Relaxed structures: Mg2PCl

In strained Mg2PCl, one Cl atom in 7 was replaced by S, Se or Te. All runs used one cell of 28 atoms, in which the atoms and the lattice normal to the strained plane relaxed.

Mg2PCl (R3m), under +1.2% of biaxial strain in the (0001) plane (on the ordered crystal's own axes), relaxed in PBE (VASP):
{"group": "R3m", "cell": {"a": 4.302, "c": 19.678}, "sites": [["Cl", "3a", 0, 0, 0.3774], ["Mg", "3a", 0, 0, 0.229], ["Mg", "3a", 0, 0, 0.7611], ["P", "3a", 0, 0, 0.8825]]}

S substituting for Cl in Mg2PCl (R3m), under +1.2% of biaxial strain in the (0001) plane (on the ordered crystal's own axes), 1 in 7, relaxed in PBE (VASP):
{"group": "R3", "cell": {"a": 11.382, "c": 19.788}, "sites": [["Cl", "9b", 0.0394, 0.2343, 0.4326], ["Cl", "9b", 0.1512, 0.7158, 0.7664], ["Mg", "3a", 0, 0, 0.3857], ["Mg", "3a", 0, 0, 0.9012], ["Mg", "9b", 0.0465, 0.238, 0.5758], ["Mg", "9b", 0.0501, 0.2342, 0.0506], ["Mg", "9b", 0.1444, 0.7161, 0.9124], ["Mg", "9b", 0.1641, 0.7109, 0.3819], ["P", "3a", 0, 0, 0.2642], ["P", "9b", 0.0465, 0.2371, 0.9293], ["P", "9b", 0.141, 0.7135, 0.2606], ["S", "3a", 0, 0, 0.7701]]}

Se substituting for Cl in Mg2PCl (R3m), under +1.2% of biaxial strain in the (0001) plane (on the ordered crystal's own axes), 1 in 7, spin-polarized, relaxed in PBE (VASP):
{"group": "R3", "cell": {"a": 11.382, "c": 20.036}, "sites": [["Cl", "9b", 0.0419, 0.2341, 0.4319], ["Cl", "9b", 0.1512, 0.7141, 0.7663], ["Mg", "3a", 0, 0, 0.3844], ["Mg", "3a", 0, 0, 0.9062], ["Mg", "9b", 0.0478, 0.2379, 0.5766], ["Mg", "9b", 0.0485, 0.2337, 0.0514], ["Mg", "9b", 0.1454, 0.7174, 0.9123], ["Mg", "9b", 0.1602, 0.7166, 0.379], ["P", "3a", 0, 0, 0.2643], ["P", "9b", 0.0458, 0.2376, 0.9316], ["P", "9b", 0.1407, 0.7149, 0.2588], ["Se", "3a", 0, 0, 0.7714]]}

Te substituting for Cl in Mg2PCl (R3m), under +1.2% of biaxial strain in the (0001) plane (on the ordered crystal's own axes), 1 in 7, spin-polarized, relaxed in PBE (VASP):
{"group": "R3", "cell": {"a": 11.382, "c": 20.504}, "sites": [["Cl", "9b", 0.0426, 0.2299, 0.4301], ["Cl", "9b", 0.1501, 0.7114, 0.7652], ["Mg", "3a", 0, 0, 0.3811], ["Mg", "3a", 0, 0, 0.9139], ["Mg", "9b", 0.0473, 0.2355, 0.0522], ["Mg", "9b", 0.0485, 0.2369, 0.5792], ["Mg", "9b", 0.147, 0.7197, 0.912], ["Mg", "9b", 0.1491, 0.7202, 0.3753], ["P", "3a", 0, 0, 0.2633], ["P", "9b", 0.0445, 0.2382, 0.935], ["P", "9b", 0.1394, 0.7162, 0.2571], ["Te", "3a", 0, 0, 0.7734]]}
